Sr4AgAu3P2Sb2 (Imm2)

Sr4AgAu3P2Sb2 was modelled from Sr2Ag2PSb (P3m1) by replacing 75% of the Ag by Au in an ordered pattern.

How was it computed?
The DFT code relaxed the cell in r2SCAN, with the DFT code's soft PAW datasets, plane waves to 500 eV, Gaussian smearing of 0.1 eV. A copy was also relaxed with the hybrid HSE06 and PBEsol.

Computing times, on virtual CPUs of a shared AMD EPYC server
Method | k-points | One run
r2SCAN | 6×6×6 | 3.5 min on 1 CPU
PBEsol | 6×6×6 | 2.3 min on 1 CPU
HSE06 | 6×6×6 | 2.5 min on 12 CPUs
HSE12s | 6×6×6 | 2.3 min on 12 CPUs
One run is the wall time to compute the 12-atom cell from scratch, at fixed geometry with those k-points, plus any analysis of its bands, orbitals and charges, which differs between methods.

The formation energy's elemental references include orthorhombic P. HSE06 tends to make a metal's bands too wide and its moments too large, so a GGA is often nearer to measurement. The density of states is a broadened average over interpolated bands, and can be 20% or more from the value at the Fermi level itself.

What does the calculation predict?
Formation energy (eV/atom): r2SCAN gives −0.949, HSE06 gives −0.895, PBEsol gives −0.837
Volume per atom (Å³): r2SCAN gives 25.89, HSE06 gives 25.92, PBEsol gives 25.01
Bulk modulus (GPa): PBEsol gives 60
Density of states within 0.4 eV of E_F (states/eV per atom): r2SCAN gives 0.13, HSE06 gives 0.07, PBEsol gives 0.24
Shear modulus (GPa): PBEsol gives 33
Debye temperature from elasticity (K): PBEsol gives 237

It has no band gap in r2SCAN. It has none in HSE06 or HSE12s either.

What is known of its stability?
At 0 K, r2SCAN finds no imaginary vibration at the zone centre. Its r2SCAN energy of mixing from Sr2Ag2PSb and Sr2Au2PSb in the P-6m2 structure is +5 meV/atom.

Where are the atoms?
The crystal is orthorhombic (Imm2). Its primitive cell in extended XYZ format, in Å:
12
Lattice="-4.5675 0 0 0 7.9028 0 2.2838 -3.9514 -8.6085" pbc="T T T"
P 0 -2.639 -6.579
P -2.284 1.312 -6.544
Sr -2.284 3.93 -8.575
Sr 0 0.019 -8.601
Sr -2.284 3.97 -4.523
Sr 0 -0.021 -4.549
Au -2.284 -1.312 -6.575
Au 0 2.639 -6.548
Au 0 5.266 -2.257
Ag -2.284 1.323 -2.257
Sb -2.284 6.594 -2.257
Sb 0 2.627 -2.257